Relaxed structures: NbAs

Films of NbAs with (100) faces were cut to different thicknesses. Each has the bulk's composition, and bare surfaces. The in-plane lattice was held at the bulk's, and all atoms relaxed.

The (100) surface of NbAs (I41md), 5.2 Å film, relaxed in PBE (GPAW):
12
Lattice="11.7419 0 0 0 3.4706 0 0 0 16.4732" pbc="T T F"
As 4.772 1.735 6.373
Nb 2.737 0 6.476
As 7.702 0 6.565
Nb 0.396 1.735 6.565
Nb 5.694 0 8.237
As 10.908 0 8.237
As 2.211 1.735 8.237
Nb 8.731 1.735 8.237
As 7.702 0 9.908
Nb 0.396 1.735 9.908
Nb 2.737 0 9.997
As 4.772 1.735 10.101
